Relaxed structures: InN

Shear strain was applied to InN between [110] and [001]. The strain is the decrease of the right angle between them, in hundredths of a radian. Only the atoms relaxed in the strained cells.

InN (Fm-3m), +0.75% shear strain between [110] and [001], relaxed in PBEsol (Quantum ESPRESSO):
{"group": "C2/m", "cell": {"a": 5.663, "b": 3.281, "c": 3.281, "beta": 124.98}, "sites": [["In", "2d", 0, 0.5, 0.5], ["N", "2a", 0, 0, 0]]}

InN (Fm-3m), +1.5% shear strain between [110] and [001], relaxed in PBEsol (Quantum ESPRESSO):
{"group": "C2/m", "cell": {"a": 5.643, "b": 3.281, "c": 3.281, "beta": 124.69}, "sites": [["In", "2d", 0, 0.5, 0.5], ["N", "2a", 0, 0, 0]]}

InN (Fm-3m), +2.25% shear strain between [110] and [001], relaxed in PBEsol (Quantum ESPRESSO):
{"group": "C2/m", "cell": {"a": 5.623, "b": 3.281, "c": 3.281, "beta": 124.4}, "sites": [["In", "2d", 0, 0.5, 0.5], ["N", "2a", 0, 0, 0]]}
